Relaxed structures: UCu2Si2

Biaxial strain was applied to UCu2Si2 in the (100) plane. Positive strain is tensile. Indices refer to the conventional cell of the ordered crystal (P4/nmm). The atoms and the rest of the lattice relaxed, so that the only stress is the imposed one.

UCu2Si2 (P4/nmm), +1% biaxial strain in the (100) plane, spin-polarized, relaxed in PBEsol:
{"group": "Pmmn", "origin": 2, "cell": {"a": 3.954, "b": 4.035, "c": 9.619}, "sites": [["Cu", "2a", 0.25, 0.25, 0.0011], ["Cu", "2b", 0.25, 0.75, 0.3729], ["Si", "2a", 0.25, 0.25, 0.4978], ["Si", "2b", 0.25, 0.75, 0.135], ["U", "2b", 0.25, 0.75, 0.7508]]}

UCu2Si2 (P4/nmm), +2% biaxial strain in the (100) plane, spin-polarized, relaxed in PBEsol:
{"group": "Pmmn", "origin": 2, "cell": {"a": 3.913, "b": 4.075, "c": 9.714}, "sites": [["Cu", "2a", 0.25, 0.25, 0.0022], ["Cu", "2b", 0.25, 0.75, 0.3722], ["Si", "2a", 0.25, 0.25, 0.4958], ["Si", "2b", 0.25, 0.75, 0.1354], ["U", "2b", 0.25, 0.75, 0.7509]]}

UCu2Si2 (P4/nmm), +3% biaxial strain in the (100) plane, spin-polarized, relaxed in PBEsol:
{"group": "Pmmn", "origin": 2, "cell": {"a": 3.872, "b": 4.115, "c": 9.809}, "sites": [["Cu", "2a", 0.25, 0.25, 0.0033], ["Cu", "2b", 0.25, 0.75, 0.3715], ["Si", "2a", 0.25, 0.25, 0.494], ["Si", "2b", 0.25, 0.75, 0.1359], ["U", "2b", 0.25, 0.75, 0.7511]]}

UCu2Si2 (P4/nmm), +3% biaxial strain in the (100) plane, other dimensions held, spin-polarized, relaxed in PBEsol:
{"group": "Pmmn", "origin": 2, "cell": {"a": 3.995, "b": 4.115, "c": 9.809}, "sites": [["Cu", "2a", 0.25, 0.25, 0.0014], ["Cu", "2b", 0.25, 0.75, 0.373], ["Si", "2a", 0.25, 0.25, 0.4968], ["Si", "2b", 0.25, 0.75, 0.1353], ["U", "2b", 0.25, 0.75, 0.7507]]}
